MgZnHfO4 (Cm)

This crystal was derived from Zn2HfO4 (C2/m) by replacing 50% of the Zn by Mg in an ordered pattern.

How was it computed?
We optimised the atoms and lattice with plane-wave HSE06 in VASP, keeping the symmetry. We then ran mBJ (VASP) on the result. For comparison we relaxed it with r2SCAN (VASP) and the machine-learned potential MACE-MPA-0.

Computing times, on virtual CPUs of a shared Intel Xeon server
Method | k-points | One run
HSE06 (VASP) | 5×5×3 | 15 min on 16 CPUs
r2SCAN (VASP) | 8×8×5 | 4.1 min on 6 CPUs
mBJ (VASP) | 8×8×5 | 3.2 min on 2 CPUs
MS-B86bl (VASP) | 8×8×5 | 2.7 min on 8 CPUs
DD-PBE0 (VASP) | 5×5×3 | 6.6 min on 16 CPUs
MACE-MPA-0 | n/a | under 1 s on 1 CPU
One run is the wall time to compute the 7-atom cell from scratch, at fixed geometry with those k-points, plus any analysis of its bands, orbitals and charges, which differs between methods. One run of DD-PBE0 (VASP) leaves out the run for its permittivity. Semilocal runs correct the energies, forces and stresses of HSE06 (VASP) for a coarse k-mesh, and a single run's time leaves them out.

The HSE06 k-mesh is coarse, which can put its gap about 0.05 eV off.

Where are the atoms?
The crystal is monoclinic (Cm). Its primitive cell in POSCAR format:
MgZnHfO4
1.0
5.6027 -1.6316 0.0416
5.6027 1.6316 0.0416
-1.4898 0 4.8993
O Mg Zn Hf
4 1 1 1
Direct
0.1562 0.1562 0.3356
0.8474 0.8474 0.6603
0.4314 0.4314 0.1715
0.5623 0.5623 0.8173
0.3456 0.3456 0.4495
0.6581 0.6581 0.5633
0.999 0.999 0.0026

Hf has 6 O at 2.07 to 2.11 Å; Mg has 4 O at 1.93 to 2.04 Å; Zn has 4 O at 1.91 to 2.04 Å.

What does the calculation predict?
Property | Method and value
Band gap (eV) | HSE06 gives 4.89, r2SCAN gives 3.74, mBJ gives 5.30
Formation energy (eV/atom) | HSE06 gives −2.805, r2SCAN gives −2.945, MACE-MPA-0 gives −2.798
Volume per atom (Å³) | HSE06 gives 12.82, r2SCAN gives 12.78, MACE-MPA-0 gives 13.23
Bulk modulus (GPa) | MACE-MPA-0 gives 144
Harmonic-mean electron mass (m_e) | r2SCAN gives 0.424
Harmonic-mean hole mass (m_e) | r2SCAN gives 1.16

In HSE06 the gap is direct; the valence edge is mainly O p; the conduction edge is mainly O s and Zn s.

What is known of its stability?
At 0 K, MACE-MPA-0 finds no imaginary vibration in a supercell of 56 atoms.